Relaxed structures: Mn2CoGe

One point defect at a time was put into Mn2CoGe: Co vacancy; N interstitial. The perfect cell has 32 atoms. Its lattice was held, and the atoms relaxed.

A neutral Co vacancy in Mn2CoGe (P4/mmm), 32-atom cell, spin-polarized, relaxed in PBEsol:
{"group": "I4/mmm", "cell": {"a": 10.115, "c": 7.229}, "sites": [["Co", "2b", 0, 0, 0.5], ["Co", "4c", 0, 0.5, 0], ["Co", "8h", 0.2481, 0.2481, 0], ["Ge", "8i", 0, 0.2485, 0], ["Ge", "8j", 0, 0.2496, 0.5], ["Mn", "16k", 0.1248, 0.3752, 0.25], ["Mn", "16m", 0.1252, 0.1252, 0.2489]]}

A neutral N interstitial in Mn2CoGe (P4/mmm), 32-atom cell, spin-polarized, relaxed in PBEsol:
{"group": "I4/mmm", "cell": {"a": 10.115, "c": 7.229}, "sites": [["Co", "4d", 0, 0.5, 0.25], ["Co", "4e", 0, 0, 0.2429], ["Co", "8f", 0.25, 0.25, 0.25], ["Ge", "16n", 0, 0.253, 0.2476], ["Mn", "8h", 0.1254, 0.1254, 0], ["Mn", "8h", 0.1296, 0.1296, 0.5], ["Mn", "16l", 0.1247, 0.3749, 0.5], ["N", "2b", 0, 0, 0.5]]}
